Relaxed structures from a DFT study of Hf on La's site in La2O3 (P-3m1)

They can include metastable forms and reference structures, such as a clean host or a free molecule. Learned potentials proposed many of the starting structures, and made any amorphous part.

A periodic cell (HfLa47O72, charge +1), relaxed in r2SCAN:
120
Lattice="-11.8058 -6.8161 0 0 -13.6322 0 -7.8705 0 12.2532" pbc="T T T"
O -5.931 -17.048 0.005
O -7.875 -13.634 0.026
O -9.838 -10.199 0.006
O -5.908 -10.214 0.005
O -7.955 -6.775 0.043
O -1.964 -3.406 0.018
O -11.781 -13.714 0.101
O -3.854 -13.617 0.095
O -1.459 -10.521 0.274
La -9.818 -14.779 1.522
La -5.901 -14.775 1.516
La -11.796 -11.369 1.517
La -3.897 -11.413 1.518
La -7.868 -11.345 1.52
La -5.901 -7.958 1.508
La -1.901 -7.968 1.518
La -9.893 -7.914 1.476
La -3.951 -4.561 1.512
La -7.942 -4.523 1.474
La -1.946 -1.152 1.514
Hf -11.964 -18.091 1.812
O -10.206 -5.478 1.95
O -3.88 -9.124 2.089
O -5.947 -5.673 2.147
O -11.752 -16.108 2.212
O -7.859 -15.912 2.194
O -9.824 -12.497 2.183
O -5.88 -12.485 2.163
O -1.774 -12.445 2.207
O -11.795 -9.104 2.188
O -7.896 -9.058 2.158
O -1.965 -5.712 2.154
O -3.937 -2.289 2.171
O -11.874 -18.144 3.889
O -13.733 -14.786 3.918
O -3.906 -11.385 3.919
O -5.876 -7.962 3.935
O -9.844 -7.869 3.889
O -7.96 -4.593 3.888
O -3.947 -4.567 3.947
O -9.85 -14.774 3.976
O -5.906 -14.768 3.96
O -11.805 -11.365 3.959
O -7.866 -11.336 3.969
O -13.782 -7.951 3.959
La -7.868 -15.925 4.618
La -13.775 -12.504 4.614
La -9.832 -12.496 4.621
La -5.901 -12.491 4.613
La -11.8 -9.085 4.617
La -7.883 -9.053 4.597
La -3.911 -9.101 4.596
La -9.902 -5.658 4.632
La -5.937 -5.672 4.589
La -3.94 -2.289 4.608
La -13.789 -19.338 4.687
La -11.8 -15.894 4.695
O -13.764 -17.049 6.108
O -15.699 -13.645 6.124
O -11.814 -13.639 6.136
O -7.863 -13.64 6.116
O -13.769 -10.227 6.118
O -9.859 -10.164 6.123
O -5.856 -10.219 6.111
O -15.719 -6.814 6.116
O -11.802 -6.771 6.091
O -7.9 -6.809 6.115
O -9.89 -3.484 6.096
O -5.946 -3.448 6.068
La -9.839 -14.755 7.648
La -15.725 -11.375 7.632
La -7.847 -11.361 7.625
La -13.805 -7.96 7.638
La -5.885 -7.962 7.633
La -5.916 -1.135 7.634
La -15.743 -18.169 7.654
La -13.76 -14.748 7.667
La -11.778 -11.347 7.678
La -9.816 -7.986 7.692
La -11.802 -4.561 7.68
La -7.875 -4.58 7.657
O -15.716 -15.896 8.301
O -11.806 -15.92 8.294
O -13.736 -12.465 8.335
O -9.824 -12.489 8.288
O -5.89 -12.507 8.279
O -15.758 -9.107 8.281
O -11.832 -9.065 8.332
O -7.849 -9.095 8.299
O -13.772 -5.69 8.302
O -9.845 -5.727 8.349
O -5.889 -5.676 8.283
O -7.882 -2.301 8.27
O -7.828 -11.383 10.034
O -15.748 -18.186 10.082
O -9.856 -14.779 10.052
O -17.697 -14.745 10.058
O -13.729 -14.734 10.118
O -15.73 -11.367 10.093
O -17.715 -7.953 10.067
O -13.821 -7.943 10.099
O -11.802 -4.555 10.119
O -7.874 -4.6 10.112
O -11.735 -11.322 10.194
O -9.829 -8.036 10.202
La -15.735 -15.894 10.749
La -17.689 -12.509 10.742
La -15.787 -9.101 10.746
La -11.892 -9.037 10.747
La -7.886 -2.287 10.736
La -17.714 -19.316 10.767
La -11.789 -15.911 10.756
La -13.746 -12.467 10.771
La -9.742 -12.527 10.799
La -7.785 -9.153 10.799
La -13.794 -5.656 10.758
La -9.842 -5.718 10.779
O -17.594 -16.901 12.16
O -11.823 -6.829 12.249
O -7.941 -0.177 12.157

A periodic cell (HfLa23O36, charge +1), relaxed in r2SCAN:
60
Lattice="7.8705 0 -6.1266 -3.9353 6.8161 -6.1266 3.9353 6.8161 6.1266" pbc="T T T"
O 3.899 9.059 -8.468
O 5.879 5.64 -8.28
O 1.898 5.741 -8.331
La 3.824 4.621 -7.684
La 5.803 7.932 -7.628
La 1.975 8.016 -7.596
O 2.006 3.483 -6.161
O 3.886 6.903 -6.224
O 5.811 10.124 -6.216
O 2.05 10.199 -6.215
O -0.098 6.861 -6.05
O 7.911 6.696 -6.043
O 7.824 0.514 -5.94
O 6.356 3.179 -5.932
La 3.957 2.272 -4.612
La 6.045 5.63 -4.609
La -1.987 5.728 -4.595
La 1.968 5.673 -4.622
La -0.095 9.023 -4.619
La 3.936 9.083 -4.578
La 7.899 9.081 -4.613
La 5.842 12.6 -4.621
Hf 7.775 2.218 -4.536
O 7.947 4.294 -3.976
O -0.026 4.569 -4.014
O 4.019 4.573 -4.028
O 1.951 7.951 -3.952
O -2.189 8.055 -3.986
O 7.799 11.414 -4.028
O 6.042 1.254 -3.941
O 5.934 7.932 -3.946
O 3.918 11.377 -3.939
O 0.003 2.287 -2.311
O 3.931 2.297 -2.189
O 2.006 5.64 -2.186
O 6.003 5.678 -2.205
O -0.045 8.994 -2.185
O 9.88 5.678 -2.12
O 3.942 9.082 -2.117
O 7.916 9.154 -2.14
O 1.889 12.515 -2.118
La 1.922 1.214 -1.473
La 0.034 4.48 -1.475
La 7.915 4.455 -1.504
La 4.013 4.569 -1.54
La 1.968 7.907 -1.513
La 5.943 7.959 -1.508
La 9.913 7.99 -1.48
La -0.009 11.232 -1.534
La 3.884 11.38 -1.499
O 1.839 3.301 -0.001
O 3.984 6.726 -0.029
O 1.888 10.216 -0.038
O 7.937 6.884 0.094
La 1.967 5.625 1.525
La 5.883 5.703 1.524
La 3.93 9.094 1.463
O 1.97 7.923 2.13
O 5.918 7.974 2.125
O 3.944 4.469 2.163

A periodic cell (HfLa23O36, charge -1), relaxed in r2SCAN:
60
Lattice="7.8705 0 -6.1266 -3.9353 6.8161 -6.1266 3.9353 6.8161 6.1266" pbc="T T T"
O 3.97 9.084 -8.377
O 5.938 5.723 -8.349
O 1.964 5.776 -8.333
La 3.949 4.542 -7.633
La 5.902 7.918 -7.607
La 1.99 7.998 -7.607
O 2.05 3.483 -6.123
O 5.616 3.672 -6.125
O 7.82 6.808 -6.058
O 0.075 6.884 -6.053
O 3.996 6.876 -6.124
O 2.025 10.151 -6.136
O 5.875 10.21 -6.123
O 7.83 13.225 -6.136
La 3.965 2.349 -4.636
La -1.991 5.638 -4.633
La 1.939 5.678 -4.555
La 5.92 5.656 -4.633
La 7.929 9.026 -4.553
La 0.031 9.105 -4.635
La 3.97 9.078 -4.561
La 5.959 12.484 -4.636
Hf 7.908 2.27 -4.424
O 6.175 1.301 -4.15
O 7.934 4.253 -4.141
O -2.196 8.067 -4.142
O -0.011 4.537 -4.002
O 3.931 4.596 -3.901
O 5.921 7.95 -3.899
O 2.018 7.954 -3.894
O 3.969 11.335 -3.909
O 7.88 11.295 -3.91
O 0.035 2.265 -2.394
O 4.002 2.235 -2.23
O 6.042 5.656 -2.201
O 9.834 5.652 -2.225
O -0.033 9.003 -2.196
O 1.925 5.671 -2.107
O 7.942 9.02 -2.109
O 3.975 9.084 -2.068
O 2.043 12.565 -2.119
La 3.982 4.545 -1.5
La 7.953 4.527 -1.482
La 1.967 7.924 -1.494
La 5.977 7.919 -1.498
La 0.045 11.338 -1.503
La 3.971 11.4 -1.501
La 1.921 1.238 -1.405
La -0.017 4.418 -1.407
La 10 7.961 -1.401
O 2.388 3.531 -0.005
O 3.999 6.734 -0.004
O 1.926 10.232 -0.006
O 7.955 6.728 0.058
La 3.968 9.085 1.442
La 2.069 5.643 1.493
La 5.971 5.73 1.573
O 2.025 7.911 2.117
O 5.957 7.984 2.107
O 4.039 4.547 2.22

A periodic cell (HfLa23O36, charge +1), relaxed in HSE06:
60
Lattice="7.8705 0 -6.1266 -3.9353 6.8161 -6.1266 3.9353 6.8161 6.1266" pbc="T T T"
O 5.915 5.676 -8.353
O 1.872 5.764 -8.319
La 3.842 4.624 -7.691
La 5.87 7.87 -7.576
La 1.914 8.023 -7.575
O 3.936 9.088 -7.266
O 2.003 3.464 -6.222
O 7.854 0.467 -6.076
O 6.316 3.188 -6.075
O 4.027 6.478 -6.079
O 7.835 6.573 -6.099
O -0.193 6.967 -6.098
O 6.15 10.47 -6.079
Hf 7.871 2.271 -4.867
La 3.936 9.088 -4.681
La 4.039 2.219 -4.611
La 2.05 5.608 -4.64
La 5.99 5.627 -4.617
La -1.974 5.794 -4.611
La -0.087 9.039 -4.617
La 7.892 9.194 -4.64
La 5.906 12.597 -4.616
O -0.021 4.585 -4.1
O 4.039 4.478 -3.975
O 1.981 7.929 -4.043
O 5.917 7.974 -4.043
O 3.909 11.361 -4.043
O 7.874 11.481 -3.974
O 6.242 1.368 -3.836
O 7.903 4.131 -3.835
O -2.338 8.129 -3.837
O 0 2.273 -2.414
O 3.926 2.263 -2.226
O 2.007 5.617 -2.21
O 6.023 5.721 -2.193
O 9.836 5.692 -2.226
O -0.024 8.963 -2.193
O 3.935 9.089 -2.173
O 7.907 9.153 -2.21
O 1.893 12.495 -2.21
La 1.924 1.162 -1.606
La 0 4.494 -1.606
La 4.052 4.584 -1.565
La 2.001 7.892 -1.568
La 5.939 8.011 -1.566
La 9.883 7.977 -1.607
La -0.022 11.239 -1.564
La 3.867 11.362 -1.568
La 7.957 4.556 -1.448
O 3.969 6.758 -0.099
O 1.904 10.228 -0.095
O 5.566 3.499 0.046
O 8.098 6.906 0.027
O 1.571 3.16 0.052
La 3.936 9.088 1.394
La 1.868 5.616 1.517
La 5.802 5.646 1.486
O 1.944 7.911 2.026
O 5.95 7.95 2.028
O 3.828 4.487 2.152

A periodic cell (HfLa23O36, charge -1), relaxed in HSE06:
60
Lattice="7.8705 0 -6.1266 -3.9353 6.8161 -6.1266 3.9353 6.8161 6.1266" pbc="T T T"
O 3.902 9.057 -8.376
O 1.957 5.743 -8.316
O 5.911 5.732 -8.347
La 3.947 4.567 -7.659
La 1.963 7.987 -7.668
La 5.925 8.019 -7.674
O 5.684 3.617 -6.279
O 2.061 10.2 -6.163
O 5.896 10.184 -6.231
O 1.971 3.455 -6.127
O -0.034 6.763 -6.1
O 7.852 6.803 -6.084
O 3.944 6.867 -6.117
La -1.986 5.61 -4.661
La 5.864 5.719 -4.652
La 3.986 2.311 -4.574
La 1.938 5.665 -4.576
La -0.017 9.093 -4.561
La 3.932 9.091 -4.623
La 7.9 9.064 -4.616
La 5.97 12.603 -4.617
Hf 8.401 2.58 -4.276
O -2.064 7.884 -4.051
O 5.929 1.217 -3.99
O 7.753 4.498 -4.013
O 5.904 7.973 -3.958
O 7.856 11.333 -3.961
O 4.01 11.373 -4
O 0.004 4.526 -3.92
O 3.935 4.585 -3.893
O 1.982 7.915 -3.938
O 0.005 2.272 -2.158
O 5.951 5.698 -2.163
O 9.802 5.797 -2.198
O 0.103 9.004 -2.183
O 3.953 9.102 -2.183
O 7.885 9.08 -2.197
O 2.004 12.469 -2.226
O 3.888 2.313 -2.065
O 1.973 5.619 -2.063
La -0.064 11.343 -1.603
La 1.914 1.065 -1.473
La -0.082 4.547 -1.469
La 7.956 4.51 -1.53
La 4.033 4.602 -1.501
La 2.024 7.924 -1.484
La 5.936 7.975 -1.524
La 9.854 8.002 -1.451
La 3.963 11.37 -1.548
O 0.026 13.329 -0.171
O 4.006 6.849 -0.053
O 7.91 6.884 0.022
O 2.002 10.194 0.033
O 1.687 3.258 0.272
La 5.995 5.717 1.491
La 3.956 9.084 1.532
La 1.965 5.648 1.563
O 4.029 4.589 2.036
O 1.998 7.956 2.16
O 5.938 7.972 2.194

A periodic cell (HfLa23O36, net moment 1 μB), relaxed in HSE06:
60
Lattice="7.8705 0 -6.1266 -3.9353 6.8161 -6.1266 3.9353 6.8161 6.1266" pbc="T T T"
O 5.843 5.583 -8.284
O 1.857 5.769 -8.308
La 3.806 4.612 -7.666
La 5.93 7.819 -7.61
La 1.942 8.023 -7.56
O 3.988 9.075 -7.3
O 7.831 0.473 -6.097
O 6.278 3.188 -6.077
O 3.982 6.492 -6.066
O 7.852 6.574 -6.143
O -0.16 6.945 -6.12
O 6.119 10.549 -6.043
Hf 7.851 2.278 -4.88
La 3.96 9.108 -4.703
La 7.907 9.233 -4.652
La 4.028 2.223 -4.607
La 1.998 5.648 -4.608
La 5.969 5.627 -4.64
La -1.915 5.804 -4.559
La -0.104 8.981 -4.553
La 5.907 12.601 -4.604
O -0.012 4.495 -4.114
O 5.934 7.978 -4.075
O 4.035 4.478 -3.99
O 2.029 7.985 -4.05
O 3.909 11.365 -4.015
O 7.869 11.493 -3.962
O 7.888 4.149 -3.863
O 6.232 1.375 -3.833
O -2.384 8.152 -3.832
O -0.004 2.253 -2.413
O 3.936 2.263 -2.216
O 2.064 5.582 -2.198
O 6.026 5.726 -2.223
O 9.824 5.703 -2.249
O 3.935 9.072 -2.161
O 7.895 9.148 -2.228
O 1.897 12.508 -2.204
O -0.026 9.085 -2.121
La 1.928 1.171 -1.599
La 0.005 4.516 -1.638
La 4.077 4.572 -1.566
La 1.943 7.873 -1.605
La 5.936 8.008 -1.588
La 9.871 7.985 -1.618
La 3.853 11.354 -1.55
La 7.96 4.542 -1.464
La -0.023 11.3 -1.542
O 3.981 6.718 -0.061
O 1.912 10.244 -0.077
O 5.937 10.236 -0.1
O 1.562 3.157 0.042
O 5.649 3.518 0.012
O 8.09 6.91 0.017
La 3.935 9.05 1.381
La 1.885 5.606 1.496
La 5.805 5.631 1.492
O 1.928 7.906 2.012
O 5.959 7.937 2.045
O 3.837 4.48 2.151

A periodic cell (HfLa23O36, charge +1), relaxed in DD-RSH-CAM:
60
Lattice="7.8705 0 -6.1266 -3.9353 6.8161 -6.1266 3.9353 6.8161 6.1266" pbc="T T T"
O 5.917 5.678 -8.352
O 1.869 5.764 -8.318
La 3.838 4.626 -7.703
La 5.868 7.869 -7.584
La 1.914 8.024 -7.586
O 3.935 9.087 -7.257
O 2.007 3.467 -6.221
O 7.85 0.484 -6.071
O 6.333 3.183 -6.071
O 4.036 6.462 -6.084
O 7.832 6.554 -6.095
O -0.205 6.982 -6.095
O 6.16 10.487 -6.084
Hf 7.871 2.272 -4.86
La 3.938 9.087 -4.683
La 4.036 2.22 -4.6
La 2.055 5.605 -4.628
La 5.986 5.627 -4.608
La -1.971 5.791 -4.601
La -0.088 9.042 -4.608
La 7.891 9.201 -4.627
La 5.907 12.595 -4.608
O -0.019 4.585 -4.1
O 4.039 4.477 -3.973
O 1.986 7.929 -4.048
O 5.915 7.978 -4.048
O 3.906 11.356 -4.048
O 7.876 11.483 -3.973
O 6.24 1.371 -3.836
O 7.907 4.134 -3.835
O -2.34 8.125 -3.835
O -0.001 2.272 -2.415
O 3.926 2.262 -2.224
O 2.009 5.618 -2.209
O 6.027 5.723 -2.192
O 9.832 5.694 -2.225
O -0.022 8.959 -2.191
O 3.935 9.09 -2.176
O 7.906 9.155 -2.208
O 1.892 12.493 -2.208
La 1.919 1.16 -1.614
La 0.003 4.49 -1.615
La 4.056 4.589 -1.574
La 2.007 7.888 -1.582
La 5.939 8.016 -1.583
La 9.884 7.982 -1.613
La -0.024 11.235 -1.579
La 3.862 11.36 -1.58
La 7.961 4.553 -1.457
O 3.972 6.755 -0.097
O 1.895 10.229 -0.094
O 5.549 3.497 0.042
O 8.114 6.911 0.031
O 1.558 3.147 0.054
La 3.935 9.088 1.405
La 1.876 5.617 1.526
La 5.794 5.641 1.499
O 1.941 7.913 2.026
O 5.949 7.948 2.027
O 3.827 4.486 2.152

A periodic cell (HfLa23O36, charge -1), relaxed in DD-RSH-CAM:
60
Lattice="7.8705 0 -6.1266 -3.9353 6.8161 -6.1266 3.9353 6.8161 6.1266" pbc="T T T"
O 3.903 9.056 -8.382
O 1.955 5.743 -8.315
O 5.912 5.733 -8.35
La 3.948 4.568 -7.664
La 1.963 7.987 -7.674
La 5.927 8.02 -7.674
O 5.673 3.625 -6.285
O 2.064 10.2 -6.165
O 5.892 10.181 -6.233
O 1.969 3.457 -6.127
O -0.037 6.763 -6.098
O 7.854 6.8 -6.082
O 3.945 6.87 -6.117
La -1.987 5.613 -4.656
La 5.867 5.717 -4.651
La 3.983 2.31 -4.57
La 1.938 5.664 -4.57
La -0.013 9.096 -4.553
La 3.932 9.09 -4.619
La 7.901 9.064 -4.611
La 5.968 12.601 -4.609
Hf 8.411 2.584 -4.267
O 5.911 1.207 -3.98
O 7.757 4.494 -4.012
O -2.063 7.89 -4.047
O 5.904 7.972 -3.959
O 7.857 11.333 -3.958
O 4.007 11.372 -3.998
O 0.004 4.527 -3.917
O 3.936 4.586 -3.895
O 1.984 7.914 -3.934
O 0.002 2.271 -2.157
O 5.953 5.699 -2.171
O 9.8 5.797 -2.2
O 0.106 9.002 -2.181
O 3.954 9.103 -2.188
O 7.882 9.081 -2.202
O 2.006 12.471 -2.228
O 3.889 2.315 -2.066
O 1.977 5.619 -2.064
La -0.064 11.345 -1.605
La 3.963 11.37 -1.552
La 1.913 1.065 -1.478
La -0.082 4.548 -1.475
La 7.957 4.508 -1.533
La 4.041 4.605 -1.513
La 2.027 7.925 -1.489
La 5.935 7.975 -1.533
La 9.848 8 -1.463
O 0.024 13.316 -0.173
O 4.01 6.85 -0.056
O 7.909 6.885 0.02
O 2.005 10.193 0.036
O 1.683 3.255 0.283
La 5.995 5.719 1.497
La 3.954 9.086 1.539
La 1.967 5.648 1.567
O 4.032 4.591 2.038
O 1.998 7.957 2.162
O 5.935 7.973 2.197

A periodic cell (HfLa23O36, net moment 1 μB), relaxed in DD-RSH-CAM:
60
Lattice="7.8705 0 -6.1266 -3.9353 6.8161 -6.1266 3.9353 6.8161 6.1266" pbc="T T T"
O 5.845 5.583 -8.282
O 1.853 5.771 -8.303
La 3.804 4.613 -7.672
La 5.931 7.811 -7.617
La 1.943 8.026 -7.567
O 3.992 9.072 -7.287
O 7.825 0.498 -6.092
O 6.297 3.179 -6.071
O 3.988 6.476 -6.066
O 7.848 6.555 -6.147
O -0.171 6.958 -6.115
O 6.123 10.574 -6.041
Hf 7.85 2.279 -4.88
La 3.96 9.11 -4.707
La 4.03 2.22 -4.599
La 2.004 5.647 -4.602
La 5.97 5.627 -4.636
La -1.905 5.807 -4.551
La 7.906 9.243 -4.646
La 5.907 12.602 -4.598
La -0.109 8.973 -4.545
O -0.007 4.491 -4.118
O 2.033 7.986 -4.054
O 5.933 7.985 -4.081
O 4.037 4.473 -3.987
O 3.905 11.362 -4.013
O 7.875 11.495 -3.958
O 7.892 4.143 -3.858
O 6.238 1.385 -3.825
O -2.393 8.152 -3.83
O -0.005 2.25 -2.421
O 9.818 5.704 -2.255
O 3.939 2.26 -2.214
O 2.067 5.583 -2.199
O 6.031 5.728 -2.226
O 3.934 9.071 -2.165
O 7.895 9.147 -2.232
O 1.896 12.506 -2.202
O -0.031 9.083 -2.115
La 1.925 1.171 -1.606
La 0.007 4.512 -1.645
La 4.085 4.573 -1.571
La 1.94 7.871 -1.616
La 5.937 8.011 -1.598
La 9.871 7.986 -1.622
La 3.849 11.35 -1.56
La 7.962 4.539 -1.469
La -0.03 11.3 -1.548
O 3.984 6.713 -0.059
O 1.908 10.247 -0.075
O 5.94 10.234 -0.103
O 1.541 3.145 0.046
O 5.644 3.524 0.007
O 8.106 6.915 0.022
La 3.936 9.05 1.382
La 1.882 5.608 1.502
La 5.797 5.628 1.499
O 1.927 7.908 2.008
O 5.958 7.938 2.045
O 3.83 4.478 2.153
